Crystal record: Mg2NiAg (P4/mmm)

Mg2NiAg was modelled from Sc2NiAg (P4/mmm) by replacing Sc by Mg.

Method
Our DFT code relaxed the cell in r2SCAN, with our DFT code's soft PAW datasets, plane waves to 500 eV, Gaussian smearing of 0.1 eV. A copy was also relaxed with PBEsol (our DFT code).

Computing times, on virtual CPUs of a shared Intel Xeon server
Method | k-points | One run
r2SCAN (our DFT code) | 11×11×5 | 37 s on 1 CPU
PBEsol (our DFT code) | 11×11×5 | 34 s on 1 CPU
rSCAN (VASP) | 11×11×5 | not given
HSE06 (our DFT code) | 9×9×4 | 55 s on 2 CPUs
HSE12s (our DFT code) | 9×9×4 | 54 s on 2 CPUs
PBEsol+DMFT (w2dynamics) | 16×16×8 | not given
One run is the wall time to compute the 4-atom cell from scratch, at fixed geometry with those k-points, plus any analysis of its bands, orbitals and charges, which differs between methods. DMFT's k-points and times are for primitive cells, which can have fewer atoms, and one run covers its bands and all the iterations of its loop.

The properties listed below are for a state with no moment on Ni. The plasma energy is the unscreened one, from the bands' slopes on the Fermi surface, which was sampled on a fine grid of its own, and not on the k-mesh. It is not the plasmon's energy, which is shifted by transitions between bands. Among metals that have been measured, Drude fits to optical data mostly come within 10% of such values for simple and noble metals. They are up to about 40% lower for transition metals and their compounds, and lower still for strongly correlated ones. The mean over directions is a root mean square. The resistivity is only the part that phonons cause in a perfect, ordered crystal, by the Boltzmann equation with harmonic phonons and no thermal expansion. In tests, half of 74 compounds measured 1.1 to 2 times r2SCAN's value, or 1.2 to 2.1 times PBEsol's, in part from their defects. A quarter measured more, carbides often several times as much, and a few about a third less than was computed. The mean over directions is the inverse of the mean conductivity, and is near a polycrystal's value.

Structure
{"space_group": "P4/mmm (No. 123)", "abc_angstrom": [3.077, 3.077, 6.702], "angles": [90, 90, 90], "sites": [["Mg", "2g", 0, 0, 0.2218], ["Ni", "1c", 0.5, 0.5, 0], ["Ag", "1d", 0.5, 0.5, 0.5]]}

Properties
Property | Method and value
Formation energy (eV/atom) | r2SCAN gives −0.134, PBEsol gives −0.164
Volume per atom (Å³) | r2SCAN gives 15.86, PBEsol gives 15.66
Resistivity from phonons at 300 K (mean over directions), in μΩ cm | r2SCAN gives 5.0, PBEsol gives 4.9
Drude plasma energy (mean over directions), in eV | r2SCAN gives 7.00, PBEsol gives 6.90

It has no band gap in r2SCAN. It has none in HSE06 or HSE12s either. Dynamical mean-field theory (PBEsol+DMFT in w2dynamics; U = 8.5 eV and J = 0.93 eV on Ni d) describes the paramagnet at 600 K. Such results depend on U and J. The paramagnet is a Fermi liquid. It has a mass enhancement of 1.2 and no large unscreened d moment.

Stability
At 0 K, r2SCAN finds no imaginary vibration in a supercell of 128 atoms.